Relaxed structures: Ge3N4

A uniaxial stress strained Ge3N4 along [1-100]. Positive strain is tensile. The atoms and the rest of the lattice relaxed, so that the only stress is the imposed one.

Ge3N4 (P63/m), +0.75% uniaxial strain along [1-100], relaxed in PBEsol (Quantum ESPRESSO):
{"group": "P2_1/m", "cell": {"a": 8.027, "b": 3.082, "c": 8.094, "beta": 119.72}, "sites": [["Ge", "2e", 0.1693, 0.75, 0.7643], ["Ge", "2e", 0.2387, 0.75, 0.4094], ["Ge", "2e", 0.4056, 0.25, 0.1696], ["N", "2e", 0.0252, 0.25, 0.6955], ["N", "2e", 0.3063, 0.25, 0.3329], ["N", "2e", 0.3287, 0.75, 0.0261], ["N", "2e", 0.3339, 0.75, 0.668]]}

Ge3N4 (P63/m), +2.25% uniaxial strain along [1-100], relaxed in PBEsol (Quantum ESPRESSO):
{"group": "P2_1/m", "cell": {"a": 7.968, "b": 3.077, "c": 8.17, "beta": 119.16}, "sites": [["Ge", "2e", 0.1691, 0.75, 0.767], ["Ge", "2e", 0.2415, 0.75, 0.4146], ["Ge", "2e", 0.4035, 0.25, 0.1699], ["N", "2e", 0.0242, 0.25, 0.6957], ["N", "2e", 0.3095, 0.25, 0.3377], ["N", "2e", 0.3253, 0.75, 0.0266], ["N", "2e", 0.3351, 0.75, 0.6706]]}

Ge3N4 (P63/m), +2.25% uniaxial strain along [1-100], other dimensions held, relaxed in PBEsol (Quantum ESPRESSO):
{"group": "P2_1/m", "cell": {"a": 8.056, "b": 3.084, "c": 8.193, "beta": 119.45}, "sites": [["Ge", "2e", 0.1709, 0.75, 0.767], ["Ge", "2e", 0.2385, 0.75, 0.4119], ["Ge", "2e", 0.4047, 0.25, 0.1713], ["N", "2e", 0.026, 0.25, 0.6964], ["N", "2e", 0.307, 0.25, 0.3354], ["N", "2e", 0.3276, 0.75, 0.0274], ["N", "2e", 0.3345, 0.75, 0.6691]]}
